Relaxed structures: CsRb4Br5

Films of CsRb4Br5 with (110) faces were cut to different thicknesses. Each has the bulk's composition, and bare surfaces. Indices refer to the conventional cell of the ordered crystal (I4/mmm). On the cubic axes of the simpler crystal in which Rb and Cs aren't told apart, (110) is of the type {100}. The in-plane lattice was held at the bulk's, and all atoms relaxed.

CsRb4Br5 (I4/mmm), relaxed in PBEsol:
{"group": "I4/mmm", "cell": {"a": 4.902, "c": 34.578}, "sites": [["Br", "2b", 0, 0, 0.5], ["Br", "4e", 0, 0, 0.1028], ["Br", "4e", 0, 0, 0.2997], ["Cs", "2a", 0, 0, 0], ["Rb", "4e", 0, 0, 0.201], ["Rb", "4e", 0, 0, 0.3986]]}

CsRb4Br5 (I4/mmm), relaxed in r2SCAN:
{"group": "I4/mmm", "cell": {"a": 4.966, "c": 35.029}, "sites": [["Br", "2b", 0, 0, 0.5], ["Br", "4e", 0, 0, 0.1031], ["Br", "4e", 0, 0, 0.2997], ["Cs", "2a", 0, 0, 0], ["Rb", "4e", 0, 0, 0.2011], ["Rb", "4e", 0, 0, 0.3985]]}

The (110) surface of CsRb4Br5 (I4/mmm), 3.5 Å film, relaxed in HSE06:
10
Lattice="7.068 0 0 -3.534 17.6292 0 0 0 13" pbc="T T F"
Br 0 0 6.5
Cs 3.534 0 6.5
Rb 0 3.578 6.5
Br 3.534 3.646 6.5
Br 0 7.06 6.5
Rb 3.534 7.093 6.5
Rb 0 10.536 6.5
Br 3.534 10.57 6.5
Br 0 13.984 6.5
Rb 3.534 14.051 6.5

The (110) surface of CsRb4Br5 (I4/mmm), 3.5 Å film, relaxed in PBEsol:
10
Lattice="6.9324 0 0 -3.4662 17.2892 0 0 0 13" pbc="T T F"
Br 0 0 6.5
Cs 3.466 0 6.5
Rb 0 3.502 6.5
Br 3.466 3.567 6.5
Br 0 6.919 6.5
Rb 3.466 6.955 6.5
Rb 0 10.334 6.5
Br 3.466 10.37 6.5
Br 0 13.722 6.5
Rb 3.466 13.788 6.5

The (110) surface of CsRb4Br5 (I4/mmm), 3.5 Å film, relaxed in r2SCAN:
10
Lattice="7.0228 0 0 -3.5114 17.5163 0 0 0 13" pbc="T T F"
Br 0 0 6.5
Cs 3.511 0 6.5
Rb 0 3.549 6.5
Br 3.511 3.624 6.5
Br 0 7.01 6.5
Rb 3.511 7.051 6.5
Rb 0 10.465 6.5
Br 3.511 10.506 6.5
Br 0 13.892 6.5
Rb 3.511 13.967 6.5

The (110) surface of CsRb4Br5 (I4/mmm), 6.9 Å film, relaxed in HSE06:
20
Lattice="7.068 0 0 -3.534 17.6292 0 0 0 16.4662" pbc="T T F"
Cs 3.534 0 6.366
Br 0 0 6.468
Br 3.534 3.633 6.481
Br 0 7.06 6.49
Rb 3.534 7.089 6.549
Rb 0 10.541 6.549
Br 3.534 10.569 6.49
Br 0 13.996 6.481
Rb 0 3.567 6.57
Rb 3.534 14.062 6.57
Rb 3.534 3.567 9.896
Rb 0 7.089 9.917
Rb 3.534 10.541 9.917
Rb 0 14.062 9.896
Br 3.534 0 9.998
Br 0 3.633 9.985
Br 3.534 7.06 9.976
Br 0 10.569 9.976
Br 3.534 13.996 9.985
Cs 0 0 10.1

The (110) surface of CsRb4Br5 (I4/mmm), 6.9 Å film, relaxed in PBEsol:
20
Lattice="6.9324 0 0 -3.4662 17.2892 0 0 0 16.4662" pbc="T T F"
Cs 3.466 0 6.391
Br 0 0 6.529
Br 3.466 3.558 6.51
Br 0 6.919 6.526
Br 3.466 10.37 6.526
Br 0 13.731 6.51
Rb 0 3.491 6.601
Rb 3.466 6.952 6.576
Rb 0 10.337 6.576
Rb 3.466 13.798 6.601
Br 3.466 0 9.937
Rb 3.466 3.491 9.865
Br 3.466 6.919 9.94
Rb 0 6.952 9.89
Rb 3.466 10.337 9.89
Br 0 10.37 9.94
Rb 0 13.798 9.865
Br 0 3.558 9.956
Br 3.466 13.731 9.956
Cs 0 0 10.075

The (110) surface of CsRb4Br5 (I4/mmm), 6.9 Å film, relaxed in r2SCAN:
20
Lattice="7.0228 0 0 -3.5114 17.5163 0 0 0 16.4662" pbc="T T F"
Cs 3.511 0 6.337
Br 0 0 6.514
Br 3.511 3.614 6.493
Br 0 7.01 6.511
Rb 3.511 7.047 6.546
Rb 0 10.469 6.546
Br 3.511 10.506 6.511
Br 0 13.903 6.493
Rb 0 3.538 6.575
Rb 3.511 13.979 6.575
Rb 3.511 3.538 9.891
Rb 0 7.047 9.92
Rb 3.511 10.469 9.92
Rb 0 13.979 9.891
Br 3.511 0 9.952
Br 0 3.614 9.973
Br 3.511 7.01 9.955
Br 0 10.506 9.955
Br 3.511 13.903 9.973
Cs 0 0 10.129

The (110) surface of CsRb4Br5 (I4/mmm), 10.4 Å film, relaxed in HSE06:
30
Lattice="7.068 0 0 -3.534 17.6292 0 0 0 19.9323" pbc="T T F"
Br 0 0 6.313
Cs 3.534 0 6.299
Rb 0 3.578 6.527
Br 3.534 3.632 6.491
Br 0 7.061 6.485
Rb 3.534 7.088 6.533
Rb 0 10.542 6.533
Br 3.534 10.568 6.485
Br 0 13.998 6.491
Rb 3.534 14.051 6.527
Cs 0 0 9.966
Br 3.534 0 9.966
Br 0 3.617 9.966
Rb 3.534 3.558 9.966
Rb 0 7.081 9.966
Br 3.534 7.064 9.966
Rb 3.534 10.548 9.966
Br 0 10.565 9.966
Br 3.534 14.013 9.966
Rb 0 14.071 9.966
Rb 0 3.578 13.405
Br 3.534 3.632 13.442
Br 0 7.061 13.448
Rb 3.534 7.088 13.399
Rb 0 10.542 13.399
Br 3.534 10.568 13.448
Br 0 13.998 13.442
Rb 3.534 14.051 13.405
Br 0 0 13.619
Cs 3.534 0 13.634

The (110) surface of CsRb4Br5 (I4/mmm), 10.4 Å film, relaxed in PBEsol:
30
Lattice="6.9324 0 0 -3.4662 17.2892 0 0 0 19.9323" pbc="T T F"
Br 0 0 6.391
Cs 3.466 0 6.385
Rb 0 3.501 6.587
Br 3.466 3.556 6.557
Br 0 6.921 6.551
Rb 3.466 6.951 6.593
Rb 0 10.338 6.593
Br 3.466 10.368 6.551
Br 0 13.733 6.557
Rb 3.466 13.788 6.587
Cs 0 0 9.966
Br 3.466 0 9.966
Br 0 3.545 9.966
Rb 3.466 3.487 9.966
Rb 0 6.945 9.966
Br 3.466 6.924 9.966
Rb 3.466 10.344 9.966
Br 0 10.366 9.966
Br 3.466 13.744 9.966
Rb 0 13.802 9.966
Rb 0 3.501 13.345
Rb 3.466 6.951 13.339
Rb 0 10.338 13.339
Rb 3.466 13.788 13.345
Br 3.466 3.556 13.375
Br 0 6.921 13.381
Br 3.466 10.368 13.381
Br 0 13.733 13.375
Br 0 0 13.541
Cs 3.466 0 13.548

The (110) surface of CsRb4Br5 (I4/mmm), 10.4 Å film, relaxed in r2SCAN:
30
Lattice="7.0228 0 0 -3.5114 17.5163 0 0 0 19.9323" pbc="T T F"
Br 0 0 6.336
Cs 3.511 0 6.309
Rb 0 3.549 6.543
Br 3.511 3.611 6.52
Br 0 7.012 6.513
Rb 3.511 7.045 6.548
Rb 0 10.471 6.548
Br 3.511 10.504 6.513
Br 0 13.905 6.52
Rb 3.511 13.968 6.543
Cs 0 0 9.966
Br 3.511 0 9.966
Rb 3.511 3.533 9.966
Br 0 3.601 9.966
Rb 0 7.04 9.966
Br 3.511 7.015 9.966
Br 0 10.502 9.966
Rb 3.511 10.477 9.966
Br 3.511 13.916 9.966
Rb 0 13.984 9.966
Rb 0 3.549 13.389
Br 3.511 3.611 13.412
Br 0 7.012 13.419
Rb 3.511 7.045 13.384
Rb 0 10.471 13.384
Br 3.511 10.504 13.419
Br 0 13.905 13.412
Rb 3.511 13.968 13.389
Br 0 0 13.596
Cs 3.511 0 13.623

The (110) surface of CsRb4Br5 (I4/mmm), 13.9 Å film, relaxed in HSE06:
40
Lattice="7.068 0 0 -3.534 17.6292 0 0 0 23.3985" pbc="T T F"
Br 0 0 6.25
Cs 3.534 0 6.204
Rb 0 3.579 6.514
Br 3.534 3.635 6.463
Br 0 7.061 6.475
Rb 3.534 7.09 6.525
Rb 0 10.54 6.525
Br 3.534 10.568 6.475
Br 0 13.994 6.463
Rb 3.534 14.05 6.514
Br 3.534 0 9.844
Cs 0 0 9.893
Rb 3.534 3.562 9.929
Rb 0 7.081 9.949
Rb 3.534 10.548 9.949
Rb 0 14.067 9.929
Br 0 3.616 9.959
Br 3.534 7.062 9.961
Br 0 10.568 9.961
Br 3.534 14.013 9.959
Br 3.534 3.616 13.439
Br 0 7.062 13.438
Rb 3.534 7.081 13.449
Rb 0 10.548 13.449
Br 3.534 10.568 13.438
Br 0 14.013 13.439
Cs 3.534 0 13.506
Rb 0 3.562 13.469
Rb 3.534 14.067 13.469
Br 0 0 13.555
Br 0 3.635 16.936
Rb 3.534 3.579 16.885
Rb 0 7.09 16.873
Br 3.534 7.061 16.923
Rb 3.534 10.54 16.873
Br 0 10.568 16.923
Br 3.534 13.994 16.936
Rb 0 14.05 16.885
Br 3.534 0 17.149
Cs 0 0 17.195

The (110) surface of CsRb4Br5 (I4/mmm), 13.9 Å film, relaxed in PBEsol:
40
Lattice="6.9324 0 0 -3.4662 17.2892 0 0 0 23.3985" pbc="T T F"
Cs 3.466 0 6.314
Br 0 0 6.37
Rb 0 3.5 6.611
Br 3.466 3.558 6.562
Br 0 6.92 6.574
Rb 3.466 6.952 6.618
Rb 0 10.337 6.618
Br 3.466 10.369 6.574
Br 0 13.731 6.562
Rb 3.466 13.789 6.611
Cs 0 0 9.938
Br 3.466 0 9.868
Br 0 3.544 9.995
Rb 3.466 3.489 9.963
Rb 0 6.945 9.983
Br 3.466 6.922 9.992
Rb 3.466 10.344 9.983
Br 0 10.367 9.992
Br 3.466 13.745 9.995
Rb 0 13.8 9.963
Rb 0 3.489 13.435
Br 3.466 3.544 13.404
Br 0 6.922 13.407
Rb 3.466 6.945 13.415
Rb 0 10.344 13.415
Br 3.466 10.367 13.407
Br 0 13.745 13.404
Rb 3.466 13.8 13.435
Br 0 0 13.53
Cs 3.466 0 13.46
Rb 3.466 3.5 16.788
Br 0 3.558 16.836
Br 3.466 6.92 16.824
Rb 0 6.952 16.781
Rb 3.466 10.337 16.781
Br 0 10.369 16.824
Br 3.466 13.731 16.836
Rb 0 13.789 16.788
Br 3.466 0 17.029
Cs 0 0 17.085

The (110) surface of CsRb4Br5 (I4/mmm), 13.9 Å film, relaxed in r2SCAN:
40
Lattice="7.0228 0 0 -3.5114 17.5163 0 0 0 23.3985" pbc="T T F"
Cs 3.511 0 6.204
Br 0 0 6.295
Rb 0 3.548 6.548
Br 3.511 3.613 6.504
Br 0 7.011 6.518
Br 3.511 10.505 6.518
Br 0 13.904 6.504
Rb 3.511 13.968 6.548
Rb 3.511 7.047 6.552
Rb 0 10.47 6.552
Br 3.511 0 9.834
Cs 0 0 9.916
Rb 3.511 3.536 9.945
Rb 0 13.98 9.945
Br 0 3.6 9.974
Rb 0 7.04 9.966
Br 3.511 7.013 9.97
Br 0 10.503 9.97
Rb 3.511 10.476 9.966
Br 3.511 13.917 9.974
Br 3.511 3.6 13.424
Br 0 7.013 13.429
Rb 3.511 7.04 13.432
Rb 0 10.476 13.432
Br 3.511 10.503 13.429
Br 0 13.917 13.424
Cs 3.511 0 13.482
Rb 0 3.536 13.454
Rb 3.511 13.98 13.454
Br 0 0 13.565
Rb 0 7.047 16.847
Rb 3.511 10.47 16.847
Rb 3.511 3.548 16.851
Br 0 3.613 16.895
Br 3.511 7.011 16.88
Br 0 10.505 16.88
Br 3.511 13.904 16.895
Rb 0 13.968 16.851
Br 3.511 0 17.104
Cs 0 0 17.194
